Relaxed structures: Ca2Pt3Sn

In Ca2Pt3Sn, one Pt atom in 12 was replaced by Al, Ni or Au. All runs used one cell of 24 atoms, in which the atoms and the lattice relaxed.

Ca2Pt3Sn (R-3m), relaxed in r2SCAN+rVV10:
{"group": "R-3m", "cell": {"a": 5.633, "c": 12.883}, "sites": [["Ca", "6c", 0, 0, 0.3764], ["Pt", "9d", 0, 0.5, 0.5], ["Sn", "3a", 0, 0, 0]]}

Ca2Pt3Sn (R-3m), relaxed in HSE06:
{"group": "R-3m", "cell": {"a": 5.694, "c": 12.824}, "sites": [["Ca", "6c", 0, 0, 0.3751], ["Pt", "9d", 0, 0.5, 0.5], ["Sn", "3a", 0, 0, 0]]}

Al substituting for Pt in Ca2Pt3Sn (R-3m), 1 in 12, relaxed in r2SCAN:
{"group": "C2/m", "cell": {"a": 10.936, "b": 11.338, "c": 7.75, "beta": 92.09}, "sites": [["Al", "2a", 0, 0, 0], ["Ca", "4i", 0.1227, 0.5, 0.3758], ["Ca", "4i", 0.1348, 0, 0.3888], ["Ca", "8j", 0.1262, 0.2552, 0.1249], ["Pt", "2b", 0, 0.5, 0], ["Pt", "4f", 0.25, 0.25, 0.5], ["Pt", "8j", 0.1105, 0.1255, 0.768], ["Pt", "8j", 0.121, 0.375, 0.7444], ["Sn", "4h", 0, 0.2457, 0.5], ["Sn", "4i", 0.2448, 0.5, 0.995]]}

Al substituting for Pt in Ca2Pt3Sn (R-3m), 1 in 12, relaxed in PBEsol:
{"group": "C2/m", "cell": {"a": 10.887, "b": 11.235, "c": 7.698, "beta": 91.68}, "sites": [["Al", "2a", 0, 0, 0], ["Ca", "4i", 0.1241, 0.5, 0.3766], ["Ca", "4i", 0.1348, 0, 0.3886], ["Ca", "8j", 0.1254, 0.2554, 0.1241], ["Pt", "2b", 0, 0.5, 0], ["Pt", "4f", 0.25, 0.25, 0.5], ["Pt", "8j", 0.1127, 0.1255, 0.7662], ["Pt", "8j", 0.1211, 0.375, 0.7451], ["Sn", "4h", 0, 0.2459, 0.5], ["Sn", "4i", 0.2451, 0.5, 0.9952]]}

Al substituting for Pt in Ca2Pt3Sn (R-3m), 1 in 12, relaxed in r2SCAN+rVV10:
{"group": "C2/m", "cell": {"a": 10.892, "b": 11.286, "c": 7.717, "beta": 91.98}, "sites": [["Al", "2a", 0, 0, 0], ["Ca", "4i", 0.1236, 0.5, 0.3761], ["Ca", "4i", 0.1347, 0, 0.3889], ["Ca", "8j", 0.126, 0.2553, 0.1247], ["Pt", "2b", 0, 0.5, 0], ["Pt", "4f", 0.25, 0.25, 0.5], ["Pt", "8j", 0.1114, 0.1255, 0.767], ["Pt", "8j", 0.121, 0.3751, 0.7448], ["Sn", "4h", 0, 0.2459, 0.5], ["Sn", "4i", 0.2452, 0.5, 0.995]]}

Al substituting for Pt in Ca2Pt3Sn (R-3m), 1 in 12, relaxed in HSE06:
{"group": "C2/m", "cell": {"a": 10.948, "b": 11.364, "c": 7.755, "beta": 92.5}, "sites": [["Al", "2a", 0, 0, 0], ["Ca", "4i", 0.1214, 0.5, 0.3754], ["Ca", "4i", 0.135, 0, 0.389], ["Ca", "8j", 0.1269, 0.2552, 0.1255], ["Pt", "2b", 0, 0.5, 0], ["Pt", "4f", 0.25, 0.25, 0.5], ["Pt", "8j", 0.1095, 0.1249, 0.7688], ["Pt", "8j", 0.1211, 0.3746, 0.7444], ["Sn", "4h", 0, 0.2455, 0.5], ["Sn", "4i", 0.2435, 0.5, 0.9949]]}

Ni substituting for Pt in Ca2Pt3Sn (R-3m), 1 in 12, relaxed in r2SCAN:
{"group": "C2/m", "cell": {"a": 10.697, "b": 11.322, "c": 7.828, "beta": 93.09}, "sites": [["Ca", "4i", 0.1265, 0.5, 0.3734], ["Ca", "4i", 0.1279, 0, 0.3782], ["Ca", "8j", 0.1245, 0.2522, 0.1246], ["Ni", "2a", 0, 0, 0], ["Pt", "2b", 0, 0.5, 0], ["Pt", "4f", 0.25, 0.25, 0.5], ["Pt", "8j", 0.1173, 0.1245, 0.7584], ["Pt", "8j", 0.124, 0.375, 0.7493], ["Sn", "4h", 0, 0.2487, 0.5], ["Sn", "4i", 0.2442, 0, 0.0047]]}

Ni substituting for Pt in Ca2Pt3Sn (R-3m), 1 in 12, relaxed in PBEsol:
{"group": "C2/m", "cell": {"a": 10.655, "b": 11.214, "c": 7.772, "beta": 92.7}, "sites": [["Ca", "4i", 0.1274, 0.5, 0.3742], ["Ca", "4i", 0.1282, 0, 0.3788], ["Ca", "8j", 0.1236, 0.2521, 0.1237], ["Ni", "2a", 0, 0, 0], ["Pt", "2b", 0, 0.5, 0], ["Pt", "4f", 0.25, 0.25, 0.5], ["Pt", "8j", 0.1183, 0.1244, 0.7573], ["Pt", "8j", 0.1242, 0.375, 0.7497], ["Sn", "4h", 0, 0.249, 0.5], ["Sn", "4i", 0.2439, 0, 0.0047]]}

Ni substituting for Pt in Ca2Pt3Sn (R-3m), 1 in 12, relaxed in r2SCAN+rVV10:
{"group": "C2/m", "cell": {"a": 10.659, "b": 11.266, "c": 7.792, "beta": 92.97}, "sites": [["Ca", "4i", 0.1271, 0.5, 0.3738], ["Ca", "4i", 0.1282, 0, 0.3787], ["Ca", "8j", 0.1242, 0.2523, 0.1242], ["Ni", "2a", 0, 0, 0], ["Pt", "2b", 0, 0.5, 0], ["Pt", "4f", 0.25, 0.25, 0.5], ["Pt", "8j", 0.1175, 0.1245, 0.7581], ["Pt", "8j", 0.124, 0.3751, 0.7494], ["Sn", "4h", 0, 0.2488, 0.5], ["Sn", "4i", 0.244, 0, 0.0048]]}

Ni substituting for Pt in Ca2Pt3Sn (R-3m), 1 in 12, relaxed in HSE06:
{"group": "C2/m", "cell": {"a": 10.666, "b": 11.388, "c": 7.85, "beta": 93.94}, "sites": [["Ca", "4i", 0.1258, 0.5, 0.3728], ["Ca", "4i", 0.1263, 0, 0.3761], ["Ca", "8j", 0.1252, 0.2522, 0.1254], ["Ni", "2a", 0, 0, 0], ["Pt", "2b", 0, 0.5, 0], ["Pt", "4f", 0.25, 0.25, 0.5], ["Pt", "8j", 0.1188, 0.1247, 0.757], ["Pt", "8j", 0.1242, 0.375, 0.7497], ["Sn", "4h", 0, 0.2491, 0.5], ["Sn", "4i", 0.2442, 0, 0.0041]]}

Au substituting for Pt in Ca2Pt3Sn (R-3m), 1 in 12, relaxed in r2SCAN:
{"group": "C2/m", "cell": {"a": 10.904, "b": 11.356, "c": 7.8, "beta": 93.74}, "sites": [["Au", "2a", 0, 0, 0], ["Ca", "4i", 0.1238, 0.5, 0.3768], ["Ca", "4i", 0.1285, 0, 0.3819], ["Ca", "8j", 0.1251, 0.2522, 0.1244], ["Pt", "2b", 0, 0.5, 0], ["Pt", "4f", 0.25, 0.25, 0.5], ["Pt", "8j", 0.125, 0.3749, 0.7494], ["Pt", "8j", 0.126, 0.1253, 0.7497], ["Sn", "4h", 0, 0.2499, 0.5], ["Sn", "4i", 0.2467, 0.5, 0.0011]]}

Au substituting for Pt in Ca2Pt3Sn (R-3m), 1 in 12, relaxed in PBEsol:
{"group": "C2/m", "cell": {"a": 10.858, "b": 11.245, "c": 7.747, "beta": 93.23}, "sites": [["Au", "2a", 0, 0, 0], ["Ca", "4i", 0.1249, 0.5, 0.3776], ["Ca", "4i", 0.1291, 0, 0.3821], ["Ca", "8j", 0.1243, 0.2522, 0.1237], ["Pt", "2b", 0, 0.5, 0], ["Pt", "4f", 0.25, 0.25, 0.5], ["Pt", "8j", 0.1249, 0.3749, 0.7495], ["Pt", "8j", 0.1262, 0.1253, 0.7496], ["Sn", "4h", 0, 0.2499, 0.5], ["Sn", "4i", 0.2469, 0.5, 0.0011]]}

Au substituting for Pt in Ca2Pt3Sn (R-3m), 1 in 12, relaxed in r2SCAN+rVV10:
{"group": "C2/m", "cell": {"a": 10.862, "b": 11.298, "c": 7.767, "beta": 93.59}, "sites": [["Au", "2a", 0, 0, 0], ["Ca", "4i", 0.1244, 0.5, 0.3772], ["Ca", "4i", 0.1287, 0, 0.3819], ["Ca", "8j", 0.1247, 0.2521, 0.1241], ["Pt", "2b", 0, 0.5, 0], ["Pt", "4f", 0.25, 0.25, 0.5], ["Pt", "8j", 0.1249, 0.3749, 0.7494], ["Pt", "8j", 0.126, 0.1253, 0.7497], ["Sn", "4h", 0, 0.2499, 0.5], ["Sn", "4i", 0.2469, 0.5, 0.0011]]}

Au substituting for Pt in Ca2Pt3Sn (R-3m), 1 in 12, relaxed in HSE06:
{"group": "C2/m", "cell": {"a": 10.894, "b": 11.409, "c": 7.809, "beta": 94.29}, "sites": [["Au", "2a", 0, 0, 0], ["Ca", "4i", 0.1227, 0.5, 0.376], ["Ca", "4i", 0.1281, 0, 0.3822], ["Ca", "8j", 0.1261, 0.2523, 0.1252], ["Pt", "2b", 0, 0.5, 0], ["Pt", "4f", 0.25, 0.25, 0.5], ["Pt", "8j", 0.1252, 0.3749, 0.7493], ["Pt", "8j", 0.1256, 0.1252, 0.7501], ["Sn", "4h", 0, 0.2498, 0.5], ["Sn", "4i", 0.2463, 0.5, 0.0012]]}
